Relaxed structures: Sc5AlN6

In Sc5AlN6, every Al atom was replaced by Y or In. Each began in the structure of Sc5AlN6, and the atoms and the lattice relaxed within its symmetry.

Sc5AlN6 (P-3m1), relaxed in r2SCAN (VASP):
{"group": "P-3m1", "cell": {"a": 3.141, "c": 15.348}, "sites": [["Al", "1a", 0, 0, 0], ["N", "2c", 0, 0, 0.2439], ["N", "2d", "1/3", "2/3", 0.4146], ["N", "2d", "1/3", "2/3", 0.927], ["Sc", "1b", 0, 0, 0.5], ["Sc", "2d", "1/3", "2/3", 0.1583], ["Sc", "2d", "1/3", "2/3", 0.6707]]}

Sc5YN6 (P-3m1), relaxed in r2SCAN (VASP):
{"group": "P-3m1", "cell": {"a": 3.236, "c": 15.856}, "sites": [["N", "2c", 0, 0, 0.2552], ["N", "2d", "1/3", "2/3", 0.4184], ["N", "2d", "1/3", "2/3", 0.9081], ["Sc", "1b", 0, 0, 0.5], ["Sc", "2d", "1/3", "2/3", 0.1737], ["Sc", "2d", "1/3", "2/3", 0.6632], ["Y", "1a", 0, 0, 0]]}

Sc5InN6 (P-3m1), relaxed in r2SCAN (VASP):
{"group": "P-3m1", "cell": {"a": 3.214, "c": 15.655}, "sites": [["In", "1a", 0, 0, 0], ["N", "2c", 0, 0, 0.2513], ["N", "2d", "1/3", "2/3", 0.4171], ["N", "2d", "1/3", "2/3", 0.9122], ["Sc", "1b", 0, 0, 0.5], ["Sc", "2d", "1/3", "2/3", 0.1681], ["Sc", "2d", "1/3", "2/3", 0.6658]]}
